Relaxed structures: Hf3Zr2N5

A uniaxial stress strained Hf3Zr2N5 along [010]. Positive strain is tensile. The atoms and the rest of the lattice relaxed, so that the only stress is the imposed one.

Hf3Zr2N5 (Immm), -1.5% uniaxial strain along [010], relaxed in PBEsol (Quantum ESPRESSO):
{"group": "Immm", "cell": {"a": 3.201, "b": 4.449, "c": 16.041}, "sites": [["Hf", "2c", 0, 0, 0.5], ["Hf", "4i", 0, 0, 0.1004], ["N", "2b", 0, 0.5, 0.5], ["N", "4j", 0, 0.5, 0.0976], ["N", "4j", 0, 0.5, 0.3028], ["Zr", "4i", 0, 0, 0.2994]]}

Hf3Zr2N5 (Immm), -3% uniaxial strain along [010], relaxed in PBEsol (Quantum ESPRESSO):
{"group": "Immm", "cell": {"a": 3.211, "b": 4.381, "c": 16.07}, "sites": [["Hf", "2c", 0, 0, 0.5], ["Hf", "4i", 0, 0, 0.1005], ["N", "2b", 0, 0.5, 0.5], ["N", "4j", 0, 0.5, 0.0976], ["N", "4j", 0, 0.5, 0.3029], ["Zr", "4i", 0, 0, 0.2993]]}

Hf3Zr2N5 (Immm), -4.5% uniaxial strain along [010], relaxed in PBEsol (Quantum ESPRESSO):
{"group": "Immm", "cell": {"a": 3.22, "b": 4.313, "c": 16.105}, "sites": [["Hf", "2c", 0, 0, 0.5], ["Hf", "4i", 0, 0, 0.1006], ["N", "2b", 0, 0.5, 0.5], ["N", "4j", 0, 0.5, 0.0975], ["N", "4j", 0, 0.5, 0.3031], ["Zr", "4i", 0, 0, 0.2992]]}

Hf3Zr2N5 (Immm), -4.5% uniaxial strain along [010], other dimensions held, relaxed in PBEsol (Quantum ESPRESSO):
{"group": "Immm", "cell": {"a": 3.191, "b": 4.313, "c": 16.011}, "sites": [["Hf", "2c", 0, 0, 0.5], ["Hf", "4i", 0, 0, 0.1005], ["N", "2b", 0, 0.5, 0.5], ["N", "4j", 0, 0.5, 0.0976], ["N", "4j", 0, 0.5, 0.3029], ["Zr", "4i", 0, 0, 0.2992]]}
